Relaxed structures: Ta6WMo5

In Ta6WMo5, every W atom was replaced by Cr or Nb. Each began in the structure of Ta6WMo5, and the atoms and the lattice relaxed within its symmetry.

Ta6WMo5 (Immm), relaxed in PBEsol:
{"group": "Immm", "cell": {"a": 4.523, "b": 6.393, "c": 13.571}, "sites": [["Mo", "2c", 0, 0, 0.5], ["Mo", "4i", 0, 0, 0.1661], ["Mo", "4j", 0, 0.5, 0.1668], ["Ta", "4g", 0, 0.2509, 0], ["Ta", "8l", 0, 0.2496, 0.333], ["W", "2b", 0, 0.5, 0.5]]}

Ta6WMo5 (Immm), relaxed in r2SCAN+rVV10:
{"group": "Immm", "cell": {"a": 4.536, "b": 6.416, "c": 13.63}, "sites": [["Mo", "2c", 0, 0, 0.5], ["Mo", "4i", 0, 0, 0.166], ["Mo", "4j", 0, 0.5, 0.1669], ["Ta", "4g", 0, 0.2509, 0], ["Ta", "8l", 0, 0.2496, 0.333], ["W", "2b", 0, 0.5, 0.5]]}

Ta6WMo5 (Immm), relaxed in HSE06:
{"group": "Immm", "cell": {"a": 4.534, "b": 6.42, "c": 13.646}, "sites": [["Mo", "2c", 0, 0, 0.5], ["Mo", "4i", 0, 0, 0.1658], ["Mo", "4j", 0, 0.5, 0.1669], ["Ta", "4g", 0, 0.2515, 0], ["Ta", "8l", 0, 0.2493, 0.3328], ["W", "2b", 0, 0.5, 0.5]]}

Ta6WMo5 (Immm), relaxed in HSEsol:
{"group": "Immm", "cell": {"a": 4.505, "b": 6.376, "c": 13.556}, "sites": [["Mo", "2c", 0, 0, 0.5], ["Mo", "4i", 0, 0, 0.1659], ["Mo", "4j", 0, 0.5, 0.1669], ["Ta", "4g", 0, 0.2514, 0], ["Ta", "8l", 0, 0.2494, 0.3328], ["W", "2b", 0, 0.5, 0.5]]}

Ta6CrMo5 (Immm), relaxed in PBEsol:
{"group": "Immm", "cell": {"a": 4.492, "b": 6.351, "c": 13.475}, "sites": [["Cr", "2b", 0, 0.5, 0.5], ["Mo", "2c", 0, 0, 0.5], ["Mo", "4i", 0, 0, 0.1656], ["Mo", "4j", 0, 0.5, 0.1665], ["Ta", "4g", 0, 0.2464, 0], ["Ta", "8l", 0, 0.2518, 0.3349]]}

Ta6CrMo5 (Immm), relaxed in r2SCAN+rVV10:
{"group": "Immm", "cell": {"a": 4.506, "b": 6.374, "c": 13.536}, "sites": [["Cr", "2b", 0, 0.5, 0.5], ["Mo", "2c", 0, 0, 0.5], ["Mo", "4i", 0, 0, 0.1656], ["Mo", "4j", 0, 0.5, 0.1666], ["Ta", "4g", 0, 0.2461, 0], ["Ta", "8l", 0, 0.252, 0.335]]}

Ta6NbMo5 (Immm), relaxed in PBEsol:
{"group": "Immm", "cell": {"a": 4.538, "b": 6.418, "c": 13.602}, "sites": [["Mo", "2c", 0, 0, 0.5], ["Mo", "4i", 0, 0, 0.1662], ["Mo", "4j", 0, 0.5, 0.1668], ["Nb", "2b", 0, 0.5, 0.5], ["Ta", "4g", 0, 0.2541, 0], ["Ta", "8l", 0, 0.2479, 0.3316]]}

Ta6NbMo5 (Immm), relaxed in r2SCAN+rVV10:
{"group": "Immm", "cell": {"a": 4.553, "b": 6.444, "c": 13.674}, "sites": [["Mo", "2c", 0, 0, 0.5], ["Mo", "4i", 0, 0, 0.1657], ["Mo", "4j", 0, 0.5, 0.167], ["Nb", "2b", 0, 0.5, 0.5], ["Ta", "4g", 0, 0.2547, 0], ["Ta", "8l", 0, 0.2476, 0.3313]]}

Ta6NbMo5 (Immm), relaxed in HSE06:
{"group": "Immm", "cell": {"a": 4.548, "b": 6.449, "c": 13.702}, "sites": [["Mo", "2c", 0, 0, 0.5], ["Mo", "4i", 0, 0, 0.1647], ["Mo", "4j", 0, 0.5, 0.1671], ["Nb", "2b", 0, 0.5, 0.5], ["Ta", "4g", 0, 0.2558, 0], ["Ta", "8l", 0, 0.2471, 0.331]]}

Ta6NbMo5 (Immm), relaxed in HSEsol:
{"group": "Immm", "cell": {"a": 4.518, "b": 6.404, "c": 13.609}, "sites": [["Mo", "2c", 0, 0, 0.5], ["Mo", "4i", 0, 0, 0.1651], ["Mo", "4j", 0, 0.5, 0.167], ["Nb", "2b", 0, 0.5, 0.5], ["Ta", "4g", 0, 0.2554, 0], ["Ta", "8l", 0, 0.2473, 0.3311]]}
